SnZrGe2O8 (Pmm2)

SnZrGe2O8 was modelled from HfZrTi2O8 (Pmm2; itself made from ZrO2 by substitution) by replacing Ti by Ge, then replacing Hf by Sn.

VASP relaxed the cell in PBE+D3(BJ), with PBE PAW potentials (O, Ge_d, Zr_sv, Sn_d), a 520 eV cutoff, Gaussian smearing of 0.1 eV. That geometry also served for the hybrid HSE06@PBE (GPAW).

Computing times, on virtual CPUs of a shared server
Method | k-points | One run
PBE+D3(BJ) (VASP) | 9×10×3 | not given
HSE06@PBE (GPAW) | 5×5×2 | 4.2 min on 6 CPUs
One run is the wall time to compute the 12-atom cell from scratch, at fixed geometry with those k-points, plus any analysis of its bands, orbitals and charges, which differs between methods.

A machine-learned potential finds that this structure, once disturbed, distorts and gains at least 151 meV per atom.

The crystal is orthorhombic (Pmm2). Its primitive cell in POSCAR format:
SnZrGe2O8
1.0
3.6736 0 0
0 3.2165 0
0 0 11.1836
O Ge Zr Sn
8 2 1 1
Direct
0 0.5 0.1584
0 0.5 0.4118
0.5 0 0.3366
0.5 0 0.0782
0 0.5 0.6706
0 0.5 0.9306
0.5 0 0.8181
0.5 0 0.591
0 0 0.0155
0.5 0.5 0.7363
0.5 0.5 0.2387
0 0 0.5142

Zr has 4 O at 1.95 to 2.04 Å; Sn has 4 O at 1.97 to 2.03 Å; Ge has 6 O at 1.85 to 2.29 Å.

Property | PBE+D3(BJ) | HSE06@PBE
Band gap (eV) | 0.88 | 2.27
Formation energy (eV/atom) | −1.930 | n/a
Volume per atom (Å³) | 11.01 | n/a
Harmonic-mean electron mass (m_e) | 0.232 | n/a
Harmonic-mean hole mass (m_e) | 1.71 | n/a

In PBE+D3(BJ) the gap is direct; the valence edge is mainly O p; the conduction edge is mainly Ge s, O p and O s.